Relaxed structures: NaHTi2O5

In NaHTi2O5, every Ti atom was replaced by Zr or Hf. Each began in the structure of NaHTi2O5, and the atoms and the lattice relaxed within its symmetry.

NaHTi2O5 (Cm), unstable to distortion according to a learned potential, relaxed in PBE+D3(BJ):
{"group": "Cm", "cell": {"a": 18.43, "b": 3.678, "c": 3.047, "beta": 97.4}, "sites": [["H", "2a", 0.4839, 0.5, 0.2953], ["Na", "2a", 0.0386, 0.5, 0.6373], ["O", "2a", 0.0174, 0, 0.0742], ["O", "2a", 0.1702, 0.5, 0.7401], ["O", "2a", 0.2599, 0, 0.3101], ["O", "2a", 0.3142, 0.5, 0.8523], ["O", "2a", 0.4043, 0, 0.4223], ["Ti", "2a", 0.2265, 0.5, 0.2839], ["Ti", "2a", 0.35, 0, 0.8794]]}

NaHZr2O5 (Cm), unstable to distortion according to a learned potential, relaxed in PBE+D3(BJ):
{"group": "Cm", "cell": {"a": 17.894, "b": 3.816, "c": 3.417, "beta": 96.87}, "sites": [["H", "2a", 0.4737, 0.5, 0.2445], ["Na", "2a", 0.0396, 0.5, 0.7724], ["O", "2a", 0.1651, 0.5, 0.7542], ["O", "2a", 0.27, 0, 0.3208], ["O", "2a", 0.3167, 0.5, 0.8492], ["O", "2a", 0.4244, 0, 0.4159], ["O", "2a", 0.4743, 0.5, 0.9604], ["Zr", "2a", 0.2298, 0.5, 0.2959], ["Zr", "2a", 0.3714, 0, 0.8817]]}

NaHHf2O5 (Cm), unstable to distortion according to a learned potential, relaxed in PBE+D3(BJ):
{"group": "Cm", "cell": {"a": 17.87, "b": 3.807, "c": 3.395, "beta": 96.77}, "sites": [["H", "2a", 0.4734, 0.5, 0.2453], ["Hf", "2a", 0.2302, 0.5, 0.2964], ["Hf", "2a", 0.3713, 0, 0.8816], ["Na", "2a", 0.0397, 0.5, 0.7717], ["O", "2a", 0.1655, 0.5, 0.7553], ["O", "2a", 0.2698, 0, 0.3209], ["O", "2a", 0.317, 0.5, 0.8493], ["O", "2a", 0.4245, 0, 0.4154], ["O", "2a", 0.4737, 0.5, 0.9591]]}

NaHZr2O5 (Cm), held on the lattice of NaHTi2O5, relaxed in r2SCAN+D3(BJ):
{"group": "Cm", "cell": {"a": 18.196, "b": 3.663, "c": 3.036, "beta": 97.66}, "sites": [["H", "2a", 0.4895, 0.5, 0.3362], ["Na", "2a", 0.0366, 0.5, 0.6792], ["O", "2a", 0.0105, 0, 0.0626], ["O", "2a", 0.1528, 0.5, 0.7068], ["O", "2a", 0.2632, 0, 0.3002], ["O", "2a", 0.3116, 0.5, 0.8374], ["O", "2a", 0.4222, 0, 0.4311], ["Zr", "2a", 0.2186, 0.5, 0.26], ["Zr", "2a", 0.36, 0, 0.8815]]}

NaHZr2O5 (Cm), held on the lattice of NaHTi2O5, relaxed in PBE+D3(BJ):
{"group": "Cm", "cell": {"a": 18.431, "b": 3.678, "c": 3.047, "beta": 97.42}, "sites": [["H", "2a", 0.4887, 0.5, 0.3302], ["Na", "2a", 0.0368, 0.5, 0.6704], ["O", "2a", 0.0126, 0, 0.0653], ["O", "2a", 0.1537, 0.5, 0.7134], ["O", "2a", 0.263, 0, 0.3024], ["O", "2a", 0.3114, 0.5, 0.8393], ["O", "2a", 0.421, 0, 0.4288], ["Zr", "2a", 0.2188, 0.5, 0.2646], ["Zr", "2a", 0.359, 0, 0.8805]]}
